Fe2Ga2Ge (P-3m1)

Fe2Ga2Ge was derived from Co2Ga2Ge (P-3m1) by replacing Co by Fe.

How was it computed?
Our DFT code relaxed the cell in r2SCAN, with our DFT code's soft PAW datasets, plane waves to 500 eV, Gaussian smearing of 0.1 eV. A copy was also relaxed with the hybrid HSE06 (our DFT code) and PBEsol (our DFT code).

Computing times, on virtual CPUs of a shared AMD EPYC server
Method | k-points | One run
r2SCAN (our DFT code) | 11×11×8 | 77 s on 1 CPU
PBEsol (our DFT code) | 11×11×8 | 46 s on 1 CPU
TM (VASP) | 11×11×8 | not given
r2SCAN+rVV10 (our DFT code) | 11×11×8 | 41 s on 1 CPU
HSE06 (our DFT code) | 9×9×7 | 36 s on 8 CPUs
One run is the wall time to compute the 5-atom cell from scratch, at fixed geometry with those k-points, plus any analysis of its bands, orbitals and charges, which differs between methods.

r2SCAN tends to overstate a metal's moments. HSE06 tends to make a metal's bands too wide and its moments too large, so a GGA is often nearer to measurement. The density of states is a broadened average over interpolated bands, and can be 20% or more from the value at the Fermi level itself. Bulk Fe2Ga2Ge was computed with parallel spins. At its relaxed geometry under PBEsol, the lower of two antiparallel starts ends about 35 meV per magnetic atom lower, so the moment, gap and stability given are not the ground state's. That test may not hold for r2SCAN, which finds much larger moments.

Where are the atoms?
The crystal is trigonal (P-3m1). Its primitive cell in fractional coordinates:
a, b, c = 4.149, 4.149, 4.985 Å; α, β, γ = 90°, 90°, 120°
Fe 0.3333 0.6667 0.1002
Fe 0.6667 0.3333 0.8998
Ga 0.3333 0.6667 0.6083
Ga 0.6667 0.3333 0.3917
Ge 0 0 0

What is known of its stability?
At 0 K, r2SCAN finds no imaginary vibration at the zone centre.

What does the calculation predict?
Property | r2SCAN | HSE06 | PBEsol
Formation energy (eV/atom) | −0.004 | 0.006 | −0.157
Spin moment per atom (μB) | 0.87 | 1.04 | 0.52
Volume per atom (Å³) | 14.86 | 15.70 | 13.72
Bulk modulus (GPa) | n/a | 82 | 120
Density of states at E_F (states/eV per atom) | 0.51 | 0.33 | 1.04
Shear modulus (GPa) | n/a | n/a | 64

It has no band gap in r2SCAN, and the states at the Fermi level are mainly Fe d. It has none in HSE06 either. The machine-learned potential SevenNet-0 disagrees on the shear modulus, giving 23 GPa.